Crystal record: Mg2HfPt3 (P4/mmm)

Mg2HfPt3 was derived from Mg2TaPt3 (P4/mmm) by replacing Ta by Hf.

The geometry is from r2SCAN (our DFT code, 500 eV cutoff) under symmetry constraints. Values from the hybrid HSE06 (our DFT code) follow a separate relaxation.

Computing times, on virtual CPUs of a shared AMD EPYC server
Method | k-points | One run
r2SCAN (our DFT code) | 14×14×4 | 75 s on 1 CPU
mBEEF (VASP) | 14×14×4 | not given
r2SCAN+SOC (our DFT code) | 14×14×4 | 2.4 min on 2 CPUs
HSE06 (our DFT code) | 11×11×3 | 54 s on 6 CPUs
One run is the wall time to compute the 6-atom cell from scratch, at fixed geometry with those k-points, plus any analysis of its bands, orbitals and charges, which differs between methods.

The cell's proportions changed by 49% as it relaxed. The plasma energy is the unscreened one, from the bands' slopes on the Fermi surface, which was sampled on a fine grid of its own, and not on the k-mesh. It is not the plasmon's energy, which is shifted by transitions between bands. Among metals that have been measured, Drude fits to optical data mostly come within 10% of such values for simple and noble metals. They are up to about 40% lower for transition metals and their compounds, and lower still for strongly correlated ones. The mean over directions is a root mean square, and can be far from the value in any one direction: here the values in the basal plane and along c differ by a factor of up to 2.1. Spin-orbit coupling can matter with Hf and Pt: in tests on metals with 5d elements, it lowered the plasma energy by 5% typically and 17% at most. The product ρλ of resistivity and mean free path follows from the Fermi surface alone, which was sampled on a fine grid of its own, and not on the k-mesh. It assumes one mean free path λ for all electrons, and gives neither ρ nor λ by itself. The smaller it is, the less resistivity a thin film's or wire's surfaces add. As a guide to real films it is rough: among metals that have been measured, fits to resistivity against thickness match it for some, and are larger for most, at times tenfold. The mean over directions is a harmonic one, and can be far from the value in any one direction: here the values in the basal plane and along c differ by a factor of up to 3.9. Spin-orbit coupling can matter with Hf and Pt: in tests on W and Pt, it raised ρλ by 10 to 25%. HSE06 tends to make a metal's bands too wide and its moments too large, so a GGA is often nearer to measurement.

data_Mg2HfPt3
_symmetry_space_group_name_H-M 'P4/mmm'
_symmetry_Int_Tables_number 123
_cell_length_a 3.357
_cell_length_b 3.357
_cell_length_c 8.853
_cell_angle_alpha 90
_cell_angle_beta 90
_cell_angle_gamma 90
loop_
_atom_site_label
_atom_site_fract_x
_atom_site_fract_y
_atom_site_fract_z
Mg1 0 0 0.3424
Hf1 0 0 0
Pt1 0.5 0.5 0.5
Pt2 0.5 0.5 0.1676

Property | r2SCAN | HSE06
Formation energy (eV/atom) | −0.977 | −1.048
Volume per atom (Å³) | 16.63 | 16.67
Drude plasma energy (mean over directions), in eV | 5.75 | n/a
Resistivity times mean free path, ρλ (mean over directions), in 10⁻¹⁶ Ω m² | 12.7 | n/a

It has no band gap in r2SCAN. It has none in HSE06 either.

At 0 K, PBEsol in our DFT code finds an imaginary vibration in a supercell of 192 atoms, which may only come from too few k-points, though PBEsol in the program VASP finds no imaginary vibration at the zone centre.